Relaxed structures: Hf2AlSi2

One point defect at a time was put into Hf2AlSi2: Al vacancy; Si vacancy. The perfect cell has 30 atoms. Its lattice was held, and the atoms relaxed.

A neutral Al vacancy in Hf2AlSi2 (Immm), 30-atom cell, relaxed in r2SCAN:
{"group": "C2/m", "cell": {"a": 17.134, "b": 7.756, "c": 7.684, "beta": 102.96}, "sites": [["Al", "2a", 0, 0, 0], ["Al", "4i", 0.1674, 0.5, 0.8339], ["Al", "4i", 0.1682, 0.5, 0.3339], ["Hf", "8j", 0.0002, 0.2953, 0.7507], ["Hf", "8j", 0.1649, 0.2059, 0.0822], ["Hf", "8j", 0.1683, 0.2108, 0.5845], ["Si", "4i", 0.071, 0.5, 0.036], ["Si", "4i", 0.0711, 0.5, 0.5352], ["Si", "4i", 0.0872, 0, 0.3149], ["Si", "4i", 0.0878, 0, 0.7734], ["Si", "4i", 0.2338, 0, 0.3658], ["Si", "4i", 0.2352, 0, 0.8686]]}

A neutral Al vacancy in Hf2AlSi2 (Immm), 30-atom cell, relaxed in PBEsol:
{"group": "C2/m", "cell": {"a": 17.127, "b": 7.704, "c": 7.656, "beta": 102.91}, "sites": [["Al", "2c", 0, 0, 0.5], ["Al", "4i", 0.1675, 0.5, 0.334], ["Al", "4i", 0.1684, 0.5, 0.8339], ["Hf", "8j", 0.0002, 0.2949, 0.2498], ["Hf", "8j", 0.1647, 0.2062, 0.5819], ["Hf", "8j", 0.1683, 0.2116, 0.0846], ["Si", "4i", 0.0708, 0.5, 0.536], ["Si", "4i", 0.0711, 0.5, 0.0351], ["Si", "4i", 0.0869, 0, 0.817], ["Si", "4i", 0.0876, 0, 0.2712], ["Si", "4i", 0.2331, 0, 0.8654], ["Si", "4i", 0.2348, 0, 0.3684]]}

A neutral Si vacancy in Hf2AlSi2 (Immm), 30-atom cell, relaxed in r2SCAN:
29
Lattice="7.6843 0 0 0 0 7.7563 -1.9211 -8.3489 3.8781" pbc="T T T"
Hf 1.927 -2.805 1.615
Hf 5.756 -2.794 1.627
Hf 0.001 -0.046 2.305
Al -0.2 -8.072 3.878
Al 4.051 -8.055 3.878
Si 1.922 -6.753 3.878
Si 5.767 -4.686 3.878
Si 1.912 -4.386 3.878
Al 3.895 -2.879 3.878
Al -0.052 -2.843 3.878
Si 1.93 -1.229 3.878
Si 5.752 -1.198 3.878
Hf 0.013 -5.566 5.522
Hf 3.827 -5.558 5.524
Hf 0.001 -0.046 5.451
Hf 1.922 -8.344 6.13
Hf 1.927 -2.805 6.141
Hf 5.756 -2.794 6.129
Si 0.023 -7.2 7.756
Si 3.82 -7.188 7.756
Al 5.76 -5.616 7.756
Al 1.923 -5.548 7.756
Si -0.023 -3.962 7.756
Si 3.862 -3.935 7.756
Si -0.008 -1.558 7.756
Si 3.855 -1.497 7.756
Hf 1.922 -8.344 9.382
Hf 0.013 -5.566 9.99
Hf 3.827 -5.558 9.989

A neutral Si vacancy in Hf2AlSi2 (Immm), 30-atom cell, relaxed in PBEsol:
29
Lattice="7.6558 0 0 0 0 7.7042 -1.914 -8.3471 3.8521" pbc="T T T"
Hf 1.919 -2.8 1.605
Hf 5.734 -2.794 1.619
Hf 0.001 -0.05 2.291
Al -0.221 -8.045 3.852
Al 4.062 -8.021 3.852
Si 1.915 -6.755 3.852
Si 5.745 -4.713 3.852
Si 1.904 -4.389 3.852
Al -0.056 -2.852 3.852
Al 3.884 -2.89 3.852
Si 1.927 -1.231 3.852
Si 5.728 -1.201 3.852
Hf 0.001 -0.05 5.413
Hf 0.017 -5.566 5.49
Hf 3.808 -5.556 5.492
Hf 1.914 -8.343 6.085
Hf 1.919 -2.8 6.099
Hf 5.734 -2.794 6.086
Si 0.021 -7.203 7.704
Si 3.807 -7.19 7.704
Al 5.738 -5.612 7.704
Al 1.916 -5.547 7.704
Si -0.022 -3.956 7.704
Si 3.846 -3.927 7.704
Si -0.011 -1.56 7.704
Si 3.843 -1.495 7.704
Hf 1.914 -8.343 9.323
Hf 0.017 -5.566 9.918
Hf 3.808 -5.556 9.917
